Relaxed structures: Al3PAs2

In Al3PAs2, one As atom in 16 (site 1 of 2) was replaced by Si, Ge or Se. All runs used one cell of 48 atoms, in which the atoms and the lattice relaxed.

Al3PAs2 (P63mc), relaxed in r2SCAN+D3(BJ)-ATM:
{"group": "P6_3mc", "cell": {"a": 3.945, "c": 19.461}, "sites": [["Al", "2b", "1/3", "2/3", 0.3299], ["Al", "2b", "1/3", "2/3", 0.6695], ["Al", "2b", "1/3", "2/3", 0.9997], ["As", "2b", "1/3", "2/3", 0.5433], ["As", "2b", "1/3", "2/3", 0.8737], ["P", "2b", "1/3", "2/3", 0.2079]]}

Si substituting for As (site 1 of 2) in Al3PAs2 (P63mc), 1 in 16, spin-polarized, relaxed in r2SCAN:
{"group": "P3m1", "cell": {"a": 7.905, "c": 19.608}, "sites": [["Al", "1a", 0, 0, 0.0002], ["Al", "1a", 0, 0, 0.331], ["Al", "1a", 0, 0, 0.6701], ["Al", "1c", "2/3", "1/3", 0.1703], ["Al", "1c", "2/3", "1/3", 0.5009], ["Al", "1c", "2/3", "1/3", 0.8303], ["Al", "3d", 0.0009, 0.5004, 0.9997], ["Al", "3d", 0.1651, 0.3302, 0.172], ["Al", "3d", 0.1665, 0.3331, 0.5006], ["Al", "3d", 0.167, 0.3341, 0.8298], ["Al", "3d", 0.5001, 0.0001, 0.6698], ["Al", "3d", 0.5002, 0.0005, 0.3317], ["As", "1a", 0, 0, 0.4568], ["As", "1c", "2/3", "1/3", 0.6262], ["As", "1c", "2/3", "1/3", 0.9564], ["As", "3d", 0.0006, 0.5003, 0.1258], ["As", "3d", 0.1666, 0.3332, 0.6261], ["As", "3d", 0.1669, 0.3338, 0.9553], ["As", "3d", 0.5002, 0.0003, 0.4573], ["P", "1a", 0, 0, 0.7916], ["P", "1c", "2/3", "1/3", 0.2921], ["P", "3d", 0.1673, 0.3346, 0.2933], ["P", "3d", 0.5002, 0.0004, 0.7913], ["Si", "1a", 0, 0, 0.1237]]}

Si substituting for As (site 1 of 2) in Al3PAs2 (P63mc), 1 in 16, spin-polarized, relaxed in PBEsol:
{"group": "P3m1", "cell": {"a": 7.895, "c": 19.581}, "sites": [["Al", "1a", 0, 0, 0.0003], ["Al", "1a", 0, 0, 0.3307], ["Al", "1a", 0, 0, 0.6703], ["Al", "1c", "2/3", "1/3", 0.1703], ["Al", "1c", "2/3", "1/3", 0.5009], ["Al", "1c", "2/3", "1/3", 0.8302], ["Al", "3d", 0.0009, 0.5005, 0.9999], ["Al", "3d", 0.1646, 0.3292, 0.1721], ["Al", "3d", 0.1665, 0.333, 0.5006], ["Al", "3d", 0.1671, 0.3342, 0.8296], ["Al", "3d", 0.5001, 0.0001, 0.67], ["Al", "3d", 0.5003, 0.0006, 0.3315], ["As", "1a", 0, 0, 0.4566], ["As", "1c", "2/3", "1/3", 0.6262], ["As", "1c", "2/3", "1/3", 0.9564], ["As", "3d", 0.0012, 0.5006, 0.126], ["As", "3d", 0.1666, 0.3332, 0.6262], ["As", "3d", 0.1669, 0.3337, 0.9551], ["As", "3d", 0.5002, 0.0004, 0.4571], ["P", "1a", 0, 0, 0.7918], ["P", "1c", "2/3", "1/3", 0.2921], ["P", "3d", 0.1674, 0.3347, 0.2934], ["P", "3d", 0.5003, 0.0005, 0.7914], ["Si", "1a", 0, 0, 0.1237]]}

Si substituting for As (site 1 of 2) in Al3PAs2 (P63mc), 1 in 16, spin-polarized, relaxed in r2SCAN+D3(BJ)-ATM:
{"group": "P3m1", "cell": {"a": 7.877, "c": 19.542}, "sites": [["Al", "1a", 0, 0, 0.0002], ["Al", "1a", 0, 0, 0.3309], ["Al", "1a", 0, 0, 0.6702], ["Al", "1c", "2/3", "1/3", 0.1703], ["Al", "1c", "2/3", "1/3", 0.5009], ["Al", "1c", "2/3", "1/3", 0.8303], ["Al", "3d", 0.0009, 0.5004, 0.9997], ["Al", "3d", 0.1651, 0.3302, 0.172], ["Al", "3d", 0.1665, 0.3331, 0.5006], ["Al", "3d", 0.1671, 0.3341, 0.8298], ["Al", "3d", 0.5001, 0.0001, 0.6699], ["Al", "3d", 0.5002, 0.0005, 0.3317], ["As", "1a", 0, 0, 0.4567], ["As", "1c", "2/3", "1/3", 0.6262], ["As", "1c", "2/3", "1/3", 0.9564], ["As", "3d", 0.0007, 0.5004, 0.1258], ["As", "3d", 0.1666, 0.3332, 0.6261], ["As", "3d", 0.1669, 0.3338, 0.9553], ["As", "3d", 0.5002, 0.0003, 0.4572], ["P", "1a", 0, 0, 0.7917], ["P", "1c", "2/3", "1/3", 0.2921], ["P", "3d", 0.1673, 0.3347, 0.2933], ["P", "3d", 0.5002, 0.0004, 0.7913], ["Si", "1a", 0, 0, 0.1237]]}

Ge substituting for As (site 1 of 2) in Al3PAs2 (P63mc), 1 in 16, spin-polarized, relaxed in r2SCAN:
{"group": "P3m1", "cell": {"a": 7.908, "c": 19.615}, "sites": [["Al", "1a", 0, 0, 0.3309], ["Al", "1a", 0, 0, 0.6702], ["Al", "1a", 0, 0, 0.999], ["Al", "1c", "2/3", "1/3", 0.1705], ["Al", "1c", "2/3", "1/3", 0.501], ["Al", "1c", "2/3", "1/3", 0.8303], ["Al", "3d", 0.0008, 0.5004, 0.9996], ["Al", "3d", 0.1661, 0.3321, 0.1723], ["Al", "3d", 0.1665, 0.333, 0.5007], ["Al", "3d", 0.1672, 0.3343, 0.8297], ["Al", "3d", 0.5001, 0.0002, 0.6698], ["Al", "3d", 0.5003, 0.0005, 0.3319], ["As", "1a", 0, 0, 0.4568], ["As", "1c", "2/3", "1/3", 0.6262], ["As", "1c", "2/3", "1/3", 0.9564], ["As", "3d", 0.0004, 0.5002, 0.1259], ["As", "3d", 0.1666, 0.3332, 0.6262], ["As", "3d", 0.1672, 0.3343, 0.9551], ["As", "3d", 0.5002, 0.0003, 0.4574], ["Ge", "1a", 0, 0, 0.1232], ["P", "1a", 0, 0, 0.7917], ["P", "1c", "2/3", "1/3", 0.2923], ["P", "3d", 0.1674, 0.3349, 0.2935], ["P", "3d", 0.5003, 0.0005, 0.7912]]}

Ge substituting for As (site 1 of 2) in Al3PAs2 (P63mc), 1 in 16, spin-polarized, relaxed in PBEsol:
{"group": "P3m1", "cell": {"a": 7.899, "c": 19.589}, "sites": [["Al", "1a", 0, 0, 0.3306], ["Al", "1a", 0, 0, 0.6704], ["Al", "1a", 0, 0, 0.9989], ["Al", "1c", "2/3", "1/3", 0.1705], ["Al", "1c", "2/3", "1/3", 0.501], ["Al", "1c", "2/3", "1/3", 0.8301], ["Al", "3d", 0.0009, 0.5004, 0.9998], ["Al", "3d", 0.1657, 0.3315, 0.1725], ["Al", "3d", 0.1664, 0.3329, 0.5007], ["Al", "3d", 0.1672, 0.3345, 0.8294], ["Al", "3d", 0.5001, 0.0002, 0.6699], ["Al", "3d", 0.5003, 0.0006, 0.3317], ["As", "1a", 0, 0, 0.4565], ["As", "1c", "2/3", "1/3", 0.6262], ["As", "1c", "2/3", "1/3", 0.9564], ["As", "3d", 0.0008, 0.5004, 0.126], ["As", "3d", 0.1665, 0.3331, 0.6262], ["As", "3d", 0.1672, 0.3344, 0.9549], ["As", "3d", 0.5002, 0.0004, 0.4573], ["Ge", "1a", 0, 0, 0.1231], ["P", "1a", 0, 0, 0.7919], ["P", "1c", "2/3", "1/3", 0.2923], ["P", "3d", 0.1675, 0.335, 0.2936], ["P", "3d", 0.5003, 0.0006, 0.7913]]}

Ge substituting for As (site 1 of 2) in Al3PAs2 (P63mc), 1 in 16, spin-polarized, relaxed in r2SCAN+D3(BJ)-ATM:
{"group": "P3m1", "cell": {"a": 7.879, "c": 19.549}, "sites": [["Al", "1a", 0, 0, 0.3309], ["Al", "1a", 0, 0, 0.6702], ["Al", "1a", 0, 0, 0.999], ["Al", "1c", "2/3", "1/3", 0.1705], ["Al", "1c", "2/3", "1/3", 0.501], ["Al", "1c", "2/3", "1/3", 0.8303], ["Al", "3d", 0.0008, 0.5004, 0.9997], ["Al", "3d", 0.166, 0.332, 0.1724], ["Al", "3d", 0.1665, 0.333, 0.5007], ["Al", "3d", 0.1672, 0.3343, 0.8297], ["Al", "3d", 0.5001, 0.0002, 0.6698], ["Al", "3d", 0.5003, 0.0005, 0.3319], ["As", "1a", 0, 0, 0.4567], ["As", "1c", "2/3", "1/3", 0.6262], ["As", "1c", "2/3", "1/3", 0.9564], ["As", "3d", 0.0005, 0.5002, 0.1259], ["As", "3d", 0.1666, 0.3331, 0.6261], ["As", "3d", 0.1672, 0.3344, 0.9551], ["As", "3d", 0.5002, 0.0003, 0.4574], ["Ge", "1a", 0, 0, 0.1231], ["P", "1a", 0, 0, 0.7917], ["P", "1c", "2/3", "1/3", 0.2923], ["P", "3d", 0.1674, 0.3349, 0.2935], ["P", "3d", 0.5003, 0.0005, 0.7912]]}

Se substituting for As (site 1 of 2) in Al3PAs2 (P63mc), 1 in 16, relaxed in r2SCAN:
{"group": "P3m1", "cell": {"a": 7.932, "c": 19.473}, "sites": [["Al", "1a", 0, 0, 0.3304], ["Al", "1a", 0, 0, 0.6701], ["Al", "1a", 0, 0, 0.9956], ["Al", "1c", "2/3", "1/3", 0.1724], ["Al", "1c", "2/3", "1/3", 0.5001], ["Al", "1c", "2/3", "1/3", 0.8289], ["Al", "3d", 0.0001, 0.5001, 0.3306], ["Al", "3d", 0.1667, 0.3334, 0.5001], ["Al", "3d", 0.167, 0.3339, 0.8298], ["Al", "3d", 0.1729, 0.3459, 0.1718], ["Al", "3d", 0.5001, 0.0001, 0.67], ["Al", "3d", 0.5009, 0.0018, 0.9994], ["As", "1a", 0, 0, 0.4567], ["As", "1c", "2/3", "1/3", 0.6266], ["As", "1c", "2/3", "1/3", 0.9559], ["As", "3d", 0.0003, 0.5001, 0.4568], ["As", "3d", 0.1666, 0.3332, 0.6266], ["As", "3d", 0.1676, 0.3352, 0.9572], ["As", "3d", 0.5017, 0.0033, 0.1259], ["P", "1a", 0, 0, 0.7926], ["P", "1c", "2/3", "1/3", 0.2932], ["P", "3d", 0.0002, 0.5001, 0.7924], ["P", "3d", 0.1664, 0.3328, 0.2923], ["Se", "1a", 0, 0, 0.127]]}

Se substituting for As (site 1 of 2) in Al3PAs2 (P63mc), 1 in 16, relaxed in PBEsol:
{"group": "P3m1", "cell": {"a": 7.923, "c": 19.444}, "sites": [["Al", "1a", 0, 0, 0.3304], ["Al", "1a", 0, 0, 0.6704], ["Al", "1a", 0, 0, 0.9955], ["Al", "1c", "2/3", "1/3", 0.173], ["Al", "1c", "2/3", "1/3", 0.5001], ["Al", "1c", "2/3", "1/3", 0.8283], ["Al", "3d", 0.0003, 0.5001, 0.3304], ["Al", "3d", 0.1667, 0.3335, 0.5002], ["Al", "3d", 0.1668, 0.3336, 0.8294], ["Al", "3d", 0.1728, 0.3456, 0.1719], ["Al", "3d", 0.5001, 0.0002, 0.6702], ["Al", "3d", 0.501, 0.002, 0.9992], ["As", "1a", 0, 0, 0.4567], ["As", "1c", "2/3", "1/3", 0.6267], ["As", "1c", "2/3", "1/3", 0.9554], ["As", "3d", 0.0003, 0.5002, 0.4567], ["As", "3d", 0.1666, 0.3332, 0.6268], ["As", "3d", 0.1677, 0.3353, 0.9569], ["As", "3d", 0.5019, 0.0039, 0.1258], ["P", "1a", 0, 0, 0.7928], ["P", "1c", "2/3", "1/3", 0.2937], ["P", "3d", 0.0003, 0.5001, 0.7925], ["P", "3d", 0.1664, 0.3328, 0.2925], ["Se", "1a", 0, 0, 0.1271]]}

Se substituting for As (site 1 of 2) in Al3PAs2 (P63mc), 1 in 16, relaxed in r2SCAN+D3(BJ)-ATM:
{"group": "P3m1", "cell": {"a": 7.904, "c": 19.405}, "sites": [["Al", "1a", 0, 0, 0.3304], ["Al", "1a", 0, 0, 0.6702], ["Al", "1a", 0, 0, 0.9957], ["Al", "1c", "2/3", "1/3", 0.1725], ["Al", "1c", "2/3", "1/3", 0.5001], ["Al", "1c", "2/3", "1/3", 0.8288], ["Al", "3d", 0.0002, 0.5001, 0.3305], ["Al", "3d", 0.1667, 0.3334, 0.5001], ["Al", "3d", 0.1669, 0.3339, 0.8298], ["Al", "3d", 0.1729, 0.3458, 0.1717], ["Al", "3d", 0.5001, 0.0001, 0.67], ["Al", "3d", 0.5009, 0.0019, 0.9994], ["As", "1a", 0, 0, 0.4567], ["As", "1c", "2/3", "1/3", 0.6266], ["As", "1c", "2/3", "1/3", 0.9558], ["As", "3d", 0.0003, 0.5001, 0.4568], ["As", "3d", 0.1666, 0.3332, 0.6266], ["As", "3d", 0.1676, 0.3352, 0.9572], ["As", "3d", 0.5017, 0.0034, 0.1259], ["P", "1a", 0, 0, 0.7927], ["P", "1c", "2/3", "1/3", 0.2933], ["P", "3d", 0.0002, 0.5001, 0.7924], ["P", "3d", 0.1664, 0.3328, 0.2923], ["Se", "1a", 0, 0, 0.127]]}
